Relaxed structures: MgPd2Ag

In MgPd2Ag, every Mg atom was replaced by Zn, Cd or Hg. Each began in the structure of MgPd2Ag, and the atoms and the lattice relaxed within its symmetry.

MgPd2Ag (Fm-3m), relaxed in LDA (GPAW):
{"group": "Fm-3m", "cell": {"a": 6.214}, "sites": [["Ag", "4b", 0, 0, 0.5], ["Mg", "4a", 0, 0, 0], ["Pd", "8c", 0.25, 0.25, 0.25]]}

MgPd2Ag (Fm-3m), relaxed in OFR2 (VASP):
{"group": "Fm-3m", "cell": {"a": 6.284}, "sites": [["Ag", "4b", 0, 0, 0.5], ["Mg", "4a", 0, 0, 0], ["Pd", "8c", 0.25, 0.25, 0.25]]}

MgPd2Ag (Fm-3m), relaxed in rSCAN (GPAW):
{"group": "Fm-3m", "cell": {"a": 6.336}, "sites": [["Ag", "4b", 0, 0, 0.5], ["Mg", "4a", 0, 0, 0], ["Pd", "8c", 0.25, 0.25, 0.25]]}

MgPd2Ag (Fm-3m), relaxed in AM05 (SIESTA):
{"group": "Fm-3m", "cell": {"a": 6.302}, "sites": [["Ag", "4b", 0, 0, 0.5], ["Mg", "4a", 0, 0, 0], ["Pd", "8c", 0.25, 0.25, 0.25]]}

ZnPd2Ag (Fm-3m), relaxed in r2SCAN (our DFT code):
{"group": "Fm-3m", "cell": {"a": 6.221}, "sites": [["Ag", "4b", 0, 0, 0.5], ["Pd", "8c", 0.25, 0.25, 0.25], ["Zn", "4a", 0, 0, 0]]}

ZnPd2Ag (Fm-3m), relaxed in PBEsol (our DFT code):
{"group": "Fm-3m", "cell": {"a": 6.173}, "sites": [["Ag", "4b", 0, 0, 0.5], ["Pd", "8c", 0.25, 0.25, 0.25], ["Zn", "4a", 0, 0, 0]]}

ZnPd2Ag (Fm-3m), relaxed in LDA (GPAW):
{"group": "Fm-3m", "cell": {"a": 6.106}, "sites": [["Ag", "4b", 0, 0, 0.5], ["Pd", "8c", 0.25, 0.25, 0.25], ["Zn", "4a", 0, 0, 0]]}

ZnPd2Ag (Fm-3m), relaxed in OFR2 (VASP):
{"group": "Fm-3m", "cell": {"a": 6.181}, "sites": [["Ag", "4b", 0, 0, 0.5], ["Pd", "8c", 0.25, 0.25, 0.25], ["Zn", "4a", 0, 0, 0]]}

ZnPd2Ag (Fm-3m), relaxed in rSCAN (GPAW):
{"group": "Fm-3m", "cell": {"a": 6.226}, "sites": [["Ag", "4b", 0, 0, 0.5], ["Pd", "8c", 0.25, 0.25, 0.25], ["Zn", "4a", 0, 0, 0]]}

ZnPd2Ag (Fm-3m), relaxed in HSE06 (our DFT code):
{"group": "Fm-3m", "cell": {"a": 6.25}, "sites": [["Ag", "4b", 0, 0, 0.5], ["Pd", "8c", 0.25, 0.25, 0.25], ["Zn", "4a", 0, 0, 0]]}

ZnPd2Ag (Fm-3m), relaxed in AM05 (SIESTA):
{"group": "Fm-3m", "cell": {"a": 6.169}, "sites": [["Ag", "4b", 0, 0, 0.5], ["Pd", "8c", 0.25, 0.25, 0.25], ["Zn", "4a", 0, 0, 0]]}

CdPd2Ag (Fm-3m), relaxed in r2SCAN (our DFT code):
{"group": "Fm-3m", "cell": {"a": 6.411}, "sites": [["Ag", "4b", 0, 0, 0.5], ["Cd", "4a", 0, 0, 0], ["Pd", "8c", 0.25, 0.25, 0.25]]}

CdPd2Ag (Fm-3m), relaxed in PBEsol (our DFT code):
{"group": "Fm-3m", "cell": {"a": 6.351}, "sites": [["Ag", "4b", 0, 0, 0.5], ["Cd", "4a", 0, 0, 0], ["Pd", "8c", 0.25, 0.25, 0.25]]}

CdPd2Ag (Fm-3m), relaxed in LDA (GPAW):
{"group": "Fm-3m", "cell": {"a": 6.278}, "sites": [["Ag", "4b", 0, 0, 0.5], ["Cd", "4a", 0, 0, 0], ["Pd", "8c", 0.25, 0.25, 0.25]]}

CdPd2Ag (Fm-3m), relaxed in OFR2 (VASP):
{"group": "Fm-3m", "cell": {"a": 6.369}, "sites": [["Ag", "4b", 0, 0, 0.5], ["Cd", "4a", 0, 0, 0], ["Pd", "8c", 0.25, 0.25, 0.25]]}

CdPd2Ag (Fm-3m), relaxed in rSCAN (GPAW):
{"group": "Fm-3m", "cell": {"a": 6.412}, "sites": [["Ag", "4b", 0, 0, 0.5], ["Cd", "4a", 0, 0, 0], ["Pd", "8c", 0.25, 0.25, 0.25]]}

CdPd2Ag (Fm-3m), relaxed in HSE06 (our DFT code):
{"group": "Fm-3m", "cell": {"a": 6.435}, "sites": [["Ag", "4b", 0, 0, 0.5], ["Cd", "4a", 0, 0, 0], ["Pd", "8c", 0.25, 0.25, 0.25]]}

CdPd2Ag (Fm-3m), relaxed in AM05 (SIESTA):
{"group": "Fm-3m", "cell": {"a": 6.359}, "sites": [["Ag", "4b", 0, 0, 0.5], ["Cd", "4a", 0, 0, 0], ["Pd", "8c", 0.25, 0.25, 0.25]]}

HgPd2Ag (Fm-3m), relaxed in r2SCAN (our DFT code):
{"group": "Fm-3m", "cell": {"a": 6.448}, "sites": [["Ag", "4b", 0, 0, 0.5], ["Hg", "4a", 0, 0, 0], ["Pd", "8c", 0.25, 0.25, 0.25]]}

HgPd2Ag (Fm-3m), relaxed in PBEsol (our DFT code):
{"group": "Fm-3m", "cell": {"a": 6.381}, "sites": [["Ag", "4b", 0, 0, 0.5], ["Hg", "4a", 0, 0, 0], ["Pd", "8c", 0.25, 0.25, 0.25]]}

HgPd2Ag (Fm-3m), relaxed in LDA (GPAW):
{"group": "Fm-3m", "cell": {"a": 6.321}, "sites": [["Ag", "4b", 0, 0, 0.5], ["Hg", "4a", 0, 0, 0], ["Pd", "8c", 0.25, 0.25, 0.25]]}

HgPd2Ag (Fm-3m), relaxed in OFR2 (VASP):
{"group": "Fm-3m", "cell": {"a": 6.407}, "sites": [["Ag", "4b", 0, 0, 0.5], ["Hg", "4a", 0, 0, 0], ["Pd", "8c", 0.25, 0.25, 0.25]]}

HgPd2Ag (Fm-3m), relaxed in rSCAN (GPAW):
{"group": "Fm-3m", "cell": {"a": 6.461}, "sites": [["Ag", "4b", 0, 0, 0.5], ["Hg", "4a", 0, 0, 0], ["Pd", "8c", 0.25, 0.25, 0.25]]}

HgPd2Ag (Fm-3m), relaxed in HSE06 (our DFT code):
{"group": "Fm-3m", "cell": {"a": 6.461}, "sites": [["Ag", "4b", 0, 0, 0.5], ["Hg", "4a", 0, 0, 0], ["Pd", "8c", 0.25, 0.25, 0.25]]}

HgPd2Ag (Fm-3m), relaxed in AM05 (SIESTA):
{"group": "Fm-3m", "cell": {"a": 6.391}, "sites": [["Ag", "4b", 0, 0, 0.5], ["Hg", "4a", 0, 0, 0], ["Pd", "8c", 0.25, 0.25, 0.25]]}

ZnPd2Ag (Fm-3m), held on the lattice of MgPd2Ag, relaxed in r2SCAN (our DFT code):
{"group": "Fm-3m", "cell": {"a": 6.329}, "sites": [["Ag", "4b", 0, 0, 0.5], ["Pd", "8c", 0.25, 0.25, 0.25], ["Zn", "4a", 0, 0, 0]]}

ZnPd2Ag (Fm-3m), held on the lattice of MgPd2Ag, relaxed in PBEsol (our DFT code):
{"group": "Fm-3m", "cell": {"a": 6.285}, "sites": [["Ag", "4b", 0, 0, 0.5], ["Pd", "8c", 0.25, 0.25, 0.25], ["Zn", "4a", 0, 0, 0]]}

ZnPd2Ag (Fm-3m), held on the lattice of MgPd2Ag, relaxed in LDA (GPAW):
{"group": "Fm-3m", "cell": {"a": 6.214}, "sites": [["Ag", "4b", 0, 0, 0.5], ["Pd", "8c", 0.25, 0.25, 0.25], ["Zn", "4a", 0, 0, 0]]}

ZnPd2Ag (Fm-3m), held on the lattice of MgPd2Ag, relaxed in OFR2 (VASP):
{"group": "Fm-3m", "cell": {"a": 6.284}, "sites": [["Ag", "4b", 0, 0, 0.5], ["Pd", "8c", 0.25, 0.25, 0.25], ["Zn", "4a", 0, 0, 0]]}

ZnPd2Ag (Fm-3m), held on the lattice of MgPd2Ag, relaxed in rSCAN (GPAW):
{"group": "Fm-3m", "cell": {"a": 6.336}, "sites": [["Ag", "4b", 0, 0, 0.5], ["Pd", "8c", 0.25, 0.25, 0.25], ["Zn", "4a", 0, 0, 0]]}

ZnPd2Ag (Fm-3m), held on the lattice of MgPd2Ag, relaxed in HSE06 (our DFT code):
{"group": "Fm-3m", "cell": {"a": 6.352}, "sites": [["Ag", "4b", 0, 0, 0.5], ["Pd", "8c", 0.25, 0.25, 0.25], ["Zn", "4a", 0, 0, 0]]}

ZnPd2Ag (Fm-3m), held on the lattice of MgPd2Ag, relaxed in AM05 (SIESTA):
{"group": "Fm-3m", "cell": {"a": 6.302}, "sites": [["Ag", "4b", 0, 0, 0.5], ["Pd", "8c", 0.25, 0.25, 0.25], ["Zn", "4a", 0, 0, 0]]}
